Mg4HgSe5 (R-3m)

Mg4HgSe5 was derived from Pb4HgS5 (R-3m) by replacing Pb by Mg, then replacing S by Se.

Method
VASP relaxed the cell in r2SCAN, with PBE PAW potentials (Mg, Se, Hg), a 450 eV cutoff, Gaussian smearing of 0.1 eV. That geometry also served for the hybrid HSE06 (VASP). A copy was also relaxed with PBEsol (VASP).

Computing times, on virtual CPUs of a shared Intel Xeon server
Method | k-points | One run
r2SCAN (VASP) | 8×8×8 | 4.9 min on 2 CPUs
PBEsol (VASP) | 8×8×8 | 2.9 min on 1 CPU
B3PW91 (VASP) | 4×4×4 | 4.4 min on 16 CPUs
HSE06 (VASP) | 4×4×4 | 11 min on 16 CPUs
One run is the wall time to compute the 10-atom cell from scratch, at fixed geometry with those k-points, plus any analysis of its bands, orbitals and charges, which differs between methods.

A machine-learned potential finds that this structure, once disturbed, distorts and gains at least 25 meV per atom. Spin-orbit coupling is left out of the properties listed below, though the crystal holds Hg. Optical values are for the mean permittivity over polarisations, from direct transitions, broadened by 0.1 eV or more, and lack excitons, local fields and phonons. They have a k-mesh of their own (12×12×12), which can leave them a few per cent off. For HSE06 they come from the transitions of r2SCAN, all moved by the difference between the direct gaps, which can jump by a few tenths of an eV where that gap changes its k-point or its bands. The onset of absorption is not the band gap. In tests on known crystals, it was typically 23% too low in PBEsol and 8% too low in r2SCAN, but 9% too high with the hybrid HSE06. In tests on transparent crystals, the index at 589 nm was typically 11% too high in PBEsol and 6% too high in r2SCAN, and 3 or 4% off with the hybrid HSE06.

Properties
Property | r2SCAN | HSE06 | PBEsol
Band gap (eV) | 0.58 | 0.96 | 0.20
Formation energy (eV/atom) | −1.154 | n/a | −0.995
Volume per atom (Å³) | 21.19 | n/a | 20.90
Onset of strong absorption (10 per μm), in eV | 2.45 | 2.79 | 2.15
Reflectance at 589 nm (%) | 28.1 | 24.9 | 33.1
Refractive index at 589 nm | 3.25 | 2.99 | 3.66

In r2SCAN the gap is indirect; the valence edge is mainly Se p. The hybrid B3PW91 in the program VASP disagrees on the band gap, giving 1.37 eV.

Stability
At 0 K, PBEsol finds it unstable, with imaginary vibration at the zone centre (down to 29i cm⁻¹).

Structure
data_Mg4HgSe5
_symmetry_space_group_name_H-M 'R-3m'
_symmetry_Int_Tables_number 166
_cell_length_a 3.91
_cell_length_b 3.91
_cell_length_c 48.009
_cell_angle_alpha 90
_cell_angle_beta 90
_cell_angle_gamma 120
loop_
_atom_site_label
_atom_site_fract_x
_atom_site_fract_y
_atom_site_fract_z
Se1 0 0 0.5
Se2 0 0 0.1014
Se3 0 0 0.2968
Hg1 0 0 0
Mg1 0 0 0.1993
Mg2 0 0 0.402